Relaxed structures: RuWCN

Hydrostatic pressure was applied to RuWCN. The atoms and the lattice relaxed at each pressure.

RuWCN (P-6m2), at 3 GPa, relaxed in PBEsol (VASP):
{"group": "P-6m2", "cell": {"a": 2.865, "c": 11.175}, "sites": [["C", "2g", 0, 0, 0.1207], ["N", "2h", "1/3", "2/3", 0.3643], ["Ru", "1e", "2/3", "1/3", 0], ["Ru", "1f", "2/3", "1/3", 0.5], ["W", "2i", "2/3", "1/3", 0.2468]]}

RuWCN (P-6m2), at 6 GPa, relaxed in PBEsol (VASP):
{"group": "P-6m2", "cell": {"a": 2.856, "c": 11.151}, "sites": [["C", "2g", 0, 0, 0.1207], ["N", "2h", "1/3", "2/3", 0.3648], ["Ru", "1e", "2/3", "1/3", 0], ["Ru", "1f", "2/3", "1/3", 0.5], ["W", "2i", "2/3", "1/3", 0.2469]]}

RuWCN (P-6m2), at 9 GPa, relaxed in PBEsol (VASP):
{"group": "P-6m2", "cell": {"a": 2.848, "c": 11.128}, "sites": [["C", "2g", 0, 0, 0.1207], ["N", "2h", "1/3", "2/3", 0.3652], ["Ru", "1e", "2/3", "1/3", 0], ["Ru", "1f", "2/3", "1/3", 0.5], ["W", "2i", "2/3", "1/3", 0.247]]}

RuWCN (P-6m2), at 12 GPa, relaxed in PBEsol (VASP):
{"group": "P-6m2", "cell": {"a": 2.84, "c": 11.106}, "sites": [["C", "2g", 0, 0, 0.1207], ["N", "2h", "1/3", "2/3", 0.3657], ["Ru", "1e", "2/3", "1/3", 0], ["Ru", "1f", "2/3", "1/3", 0.5], ["W", "2i", "2/3", "1/3", 0.2471]]}
